Relaxed structures: GaN

The crystal structure of GaN was changed from wurtzite to rocksalt, P42/mnm or zinc blende. The composition was held, and the atoms and the lattice relaxed within each structure's symmetry.

GaN (P63mc), relaxed in vdW-DF3-opt2 (Quantum ESPRESSO):
{"group": "P6_3mc", "cell": {"a": 3.196, "c": 5.215}, "sites": [["Ga", "2b", "1/3", "2/3", 0.0003], ["N", "2b", "1/3", "2/3", 0.3765]]}

GaN (Fm-3m), relaxed in vdW-DF3-opt2 (Quantum ESPRESSO):
{"group": "Fm-3m", "cell": {"a": 4.244}, "sites": [["Ga", "4a", 0, 0, 0], ["N", "4b", 0, 0, 0.5]]}

GaN (P42/mnm), relaxed in vdW-DF3-opt2 (Quantum ESPRESSO):
{"group": "P4_2/mnm", "cell": {"a": 5.495, "c": 3.197}, "sites": [["Ga", "4f", 0.1798, 0.1798, 0], ["N", "4g", 0.1823, 0.8177, 0]]}
